Relaxed structures: La2YRh4Sb3

One point defect at a time was put into La2YRh4Sb3: Rh-on-Sb antisite (5-fold site); Rh interstitial. The perfect cell has 30 atoms. Its lattice was held, and the atoms relaxed.

A neutral Rh-on-Sb antisite (5-fold site) in La2YRh4Sb3 (P-4m2), 30-atom cell, relaxed in r2SCAN:
30
Lattice="4.4214 -4.4214 0 4.4214 8.8428 0 0 0 11.3829" pbc="T T T"
Y 4.411 -4.402 0.015
Y 4.432 4.402 0.015
Sb 6.647 2.209 0.079
Sb 6.617 6.633 0.079
Rh 2.228 0.02 1.648
Rh 6.615 -0.02 1.648
Rh 6.632 4.421 1.732
La 4.421 6.632 3.038
La 4.41 -2.197 3.095
La 4.433 2.197 3.095
Sb 2.178 0.005 4.237
Sb 2.243 4.416 4.237
Sb 6.632 4.421 4.318
Rh 4.421 0 5.641
Rh 2.211 2.211 5.673
Rh 6.706 2.179 5.739
Rh 4.42 4.509 5.738
Rh 6.558 6.664 5.739
Rh 4.423 8.755 5.738
Sb 4.45 -2.193 7.102
Sb 4.393 2.193 7.102
Rh 4.421 6.632 7.337
La 2.082 -0.144 8.206
La 6.632 4.421 8.176
La 2.34 4.566 8.206
Rh 4.309 -2.242 9.688
Rh 4.534 2.242 9.688
Rh 4.421 6.632 9.76
Y 4.421 0 11.283
Sb 2.211 2.211 11.306

A neutral Rh-on-Sb antisite (5-fold site) in La2YRh4Sb3 (P-4m2), 30-atom cell, relaxed in PBEsol:
30
Lattice="4.375 -4.375 0 4.375 8.7499 0 0 0 11.3036" pbc="T T T"
Y 4.369 -4.357 0.025
Y 4.381 4.357 0.025
Sb 6.573 2.188 0.078
Sb 6.552 6.562 0.078
Rh 2.216 0.028 1.63
Rh 6.534 -0.028 1.63
Rh 6.562 4.375 1.715
La 4.375 6.562 2.995
La 4.369 -2.17 3.055
La 4.381 2.17 3.055
Sb 2.149 -0.003 4.199
Sb 2.226 4.378 4.199
Sb 6.562 4.375 4.281
Rh 4.375 0 5.593
Rh 2.187 2.187 5.626
Rh 6.647 2.16 5.709
Rh 4.373 4.464 5.712
Rh 6.478 6.59 5.709
Rh 4.377 8.661 5.712
Sb 4.4 -2.165 7.057
Sb 4.35 2.165 7.057
Rh 4.375 6.562 7.295
La 6.562 4.375 8.134
La 2.054 -0.136 8.162
La 2.321 4.511 8.162
Rh 4.265 -2.227 9.622
Rh 4.485 2.227 9.622
Rh 4.375 6.562 9.709
Y 4.375 0 11.188
Sb 2.187 2.187 11.216

A neutral Rh interstitial in La2YRh4Sb3 (P-4m2), 30-atom cell, relaxed in r2SCAN:
31
Lattice="4.4214 -4.4214 0 4.4214 8.8428 0 0 0 11.3829" pbc="T T T"
Y 4.421 4.493 0.038
Y 0.186 0.068 0.079
Y 4.236 0.075 0.079
Sb 6.632 2.282 0.061
Rh 6.571 -0.11 1.577
Rh 6.693 4.674 1.577
Rh 2.16 -1.299 1.873
Rh 2.261 1.442 1.873
La 4.565 2.235 3.094
La 4.277 6.751 3.094
La 4.421 -2.139 3.25
Sb 2.211 0.071 4.199
Sb 2.266 4.451 4.187
Sb 6.576 4.534 4.187
Rh 4.393 -4.383 5.572
Rh 4.45 0.104 5.572
Rh 6.632 2.282 5.556
Rh 4.421 4.493 5.645
Rh 2.163 -2.135 5.658
Rh 2.258 2.277 5.658
Sb 4.421 -2.139 7.002
Sb 4.459 2.286 7.11
Sb 4.383 6.699 7.11
La 2.211 0.071 8.173
La 6.613 0.113 8.239
La 6.652 4.451 8.239
Rh 4.421 -2.139 9.534
Rh 4.533 2.281 9.688
Rh 4.31 6.704 9.688
Sb 2.19 2.462 10.873
Sb 6.653 6.524 10.873

A neutral Rh interstitial in La2YRh4Sb3 (P-4m2), 30-atom cell, relaxed in PBEsol:
31
Lattice="4.375 -4.375 0 4.375 8.7499 0 0 0 11.3036" pbc="T T T"
Y 4.375 4.446 0.049
Y 0.197 0.077 0.084
Y 4.178 0.064 0.084
Sb 6.562 2.258 0.077
Rh 6.495 -0.109 1.563
Rh 6.63 4.625 1.563
Rh 2.137 -1.294 1.853
Rh 2.238 1.435 1.853
La 4.529 2.213 3.057
La 4.221 6.678 3.057
La 4.375 -2.117 3.231
Sb 2.247 4.401 4.146
Sb 6.503 4.49 4.146
Sb 2.187 0.071 4.153
Rh 4.346 -4.341 5.537
Rh 4.404 0.107 5.537
Rh 6.562 2.258 5.521
Rh 2.135 -2.109 5.611
Rh 2.24 2.25 5.611
Rh 4.375 4.446 5.616
Sb 4.375 -2.117 6.951
Sb 4.413 2.26 7.073
Sb 4.337 6.631 7.073
La 2.187 0.071 8.129
La 6.546 0.11 8.19
La 6.579 4.406 8.19
Rh 4.375 -2.117 9.462
Rh 4.504 2.253 9.629
Rh 4.246 6.638 9.629
Sb 2.173 2.445 10.787
Sb 6.577 6.446 10.787
